Relaxed structures: Cu2GaAlO4

In Cu2GaAlO4, one Ga atom in 4 was replaced by Si or Cd. All runs used one cell of 32 atoms, in which the atoms and the lattice relaxed.

Si substituting for Ga in Cu2GaAlO4 (P-3m1), 1 in 4, relaxed in PBEsol (VASP):
{"group": "P-3m1", "cell": {"a": 5.781, "c": 11.446}, "sites": [["Al", "1a", 0, 0, 0], ["Al", "3e", 0, 0.5, 0], ["Cu", "2d", "1/3", "2/3", 0.7538], ["Cu", "6i", 0.1606, 0.3211, 0.2466], ["Ga", "3f", 0, 0.5, 0.5], ["O", "2d", "1/3", "2/3", 0.5887], ["O", "2d", "1/3", "2/3", 0.9168], ["O", "6i", 0.1525, 0.3049, 0.4126], ["O", "6i", 0.1667, 0.3334, 0.0836], ["Si", "1b", 0, 0, 0.5]]}

Cd substituting for Ga in Cu2GaAlO4 (P-3m1), 1 in 4, spin-polarized, relaxed in PBEsol (VASP):
{"group": "P-3m1", "cell": {"a": 5.926, "c": 11.376}, "sites": [["Al", "1a", 0, 0, 0], ["Al", "3e", 0, 0.5, 0], ["Cd", "1b", 0, 0, 0.5], ["Cu", "2d", "1/3", "2/3", 0.754], ["Cu", "6i", 0.1791, 0.3581, 0.2444], ["Ga", "3f", 0, 0.5, 0.5], ["O", "2d", "1/3", "2/3", 0.593], ["O", "2d", "1/3", "2/3", 0.9172], ["O", "6i", 0.1668, 0.3336, 0.0819], ["O", "6i", 0.1819, 0.3638, 0.4036]]}
